Relaxed structures: NaLaAg2Zn2

A uniaxial stress strained NaLaAg2Zn2 along [010]. Positive strain is tensile. Indices refer to the conventional cell of the ordered crystal (Cm). The atoms and the rest of the lattice relaxed, so that the only stress is the imposed one.

NaLaAg2Zn2 (Cm), -1.6% uniaxial strain along [010], relaxed in PBEsol (GPAW):
{"group": "Cm", "cell": {"a": 10.467, "b": 4.589, "c": 7.256, "beta": 133.15}, "sites": [["Ag", "2a", 0.1682, 0.5, 0.7331], ["Ag", "2a", 0.3264, 0, 0.2553], ["La", "2a", 0.0571, 0, 0.3089], ["Na", "2a", 0.4487, 0.5, 0.6955], ["Zn", "2a", 0.1587, 0.5, 0.1025], ["Zn", "2a", 0.3409, 0, 0.9048]]}

NaLaAg2Zn2 (Cm), -0.8% uniaxial strain along [010], relaxed in PBEsol (GPAW):
{"group": "Cm", "cell": {"a": 10.431, "b": 4.626, "c": 7.249, "beta": 133.25}, "sites": [["Ag", "2a", 0.1686, 0.5, 0.7332], ["Ag", "2a", 0.3258, 0, 0.2542], ["La", "2a", 0.0568, 0, 0.3085], ["Na", "2a", 0.4489, 0.5, 0.6958], ["Zn", "2a", 0.1595, 0.5, 0.1034], ["Zn", "2a", 0.3404, 0, 0.9048]]}

NaLaAg2Zn2 (Cm), +0.8% uniaxial strain along [010], relaxed in PBEsol (GPAW):
{"group": "Cm", "cell": {"a": 10.368, "b": 4.701, "c": 7.238, "beta": 133.45}, "sites": [["Ag", "2a", 0.1694, 0.5, 0.7337], ["Ag", "2a", 0.3249, 0, 0.2525], ["La", "2a", 0.0562, 0, 0.3078], ["Na", "2a", 0.4492, 0.5, 0.6962], ["Zn", "2a", 0.1607, 0.5, 0.1049], ["Zn", "2a", 0.3396, 0, 0.9049]]}

NaLaAg2Zn2 (Cm), +1.6% uniaxial strain along [010], relaxed in PBEsol (GPAW):
{"group": "Cm", "cell": {"a": 10.341, "b": 4.738, "c": 7.233, "beta": 133.54}, "sites": [["Ag", "2a", 0.1698, 0.5, 0.7339], ["Ag", "2a", 0.3246, 0, 0.2519], ["La", "2a", 0.0559, 0, 0.3074], ["Na", "2a", 0.4492, 0.5, 0.6963], ["Zn", "2a", 0.1612, 0.5, 0.1054], ["Zn", "2a", 0.3393, 0, 0.905]]}

NaLaAg2Zn2 (Cm), +1.6% uniaxial strain along [010], other dimensions held, relaxed in PBEsol (GPAW):
{"group": "Cm", "cell": {"a": 10.398, "b": 4.738, "c": 7.243, "beta": 133.35}, "sites": [["Ag", "2a", 0.1697, 0.5, 0.7333], ["Ag", "2a", 0.3249, 0, 0.2527], ["La", "2a", 0.0551, 0, 0.3065], ["Na", "2a", 0.4496, 0.5, 0.6968], ["Zn", "2a", 0.1613, 0.5, 0.1058], ["Zn", "2a", 0.3394, 0, 0.9048]]}
